Y8Au (P-62m)

This crystal was derived from Y8Ni (P-62m) by replacing Ni by Au.

PBEsol: plane-wave DFT (VASP), gave the structure
HSE06: hybrid DFT (VASP), at the PBEsol geometry
SevenNet-l3i5: machine-learned potential, relaxed for itself
r2SCAN: meta-GGA DFT (Quantum ESPRESSO), at the PBEsol geometry

Computing times, on virtual CPUs of a shared Intel Xeon server
Method | k-points | One run
PBEsol (VASP) | 4×4×9 | not given
r2SCAN (Quantum ESPRESSO) | 4×4×9 | 16 min on 8 CPUs
MGGAC (VASP) | 4×4×9 | not given
HSE06 (VASP) | 4×4×8 | not given
SevenNet-l3i5 | n/a | under 1 s on 1 CPU
One run is the wall time to compute the 9-atom cell from scratch, at fixed geometry with those k-points, plus any analysis of its bands, orbitals and charges, which differs between methods. HSE06 (VASP) takes its exact exchange from every second k-point along each axis.

HSE06 tends to make a metal's bands too wide and its moments too large, so a GGA is often nearer to measurement. The density of states is a broadened average over interpolated bands, and can be 20% or more from the value at the Fermi level itself.

The crystal is hexagonal (P-62m). Its primitive cell in POSCAR format:
Y8Au
1.0
9.1316 0 0
-4.5658 7.9082 0
0 0 3.6179
Au Y
1 8
Direct
0 0 0.5
0.3333 0.6667 0
0.6667 0.3333 0
0.2534 0 0
0.7466 0.7466 0
0 0.2534 0
0.6119 0 0.5
0.3881 0.3881 0.5
0 0.6119 0.5

Property | Method and value
Formation energy (eV/atom) | PBEsol gives −0.218, SevenNet-l3i5 gives −0.187
Volume per atom (Å³) | PBEsol gives 29.03, SevenNet-l3i5 gives 30.91
Bulk modulus (GPa) | SevenNet-l3i5 gives 44
Density of states at E_F (states/eV per atom) | PBEsol gives 1.17, HSE06 gives 0.52, r2SCAN gives 1.02

It has no band gap in PBEsol, and the states at the Fermi level are mainly Y d and Y p. It has none in HSE06 either.

At 0 K, SevenNet-l3i5 finds no imaginary vibration in a supercell of 36 atoms.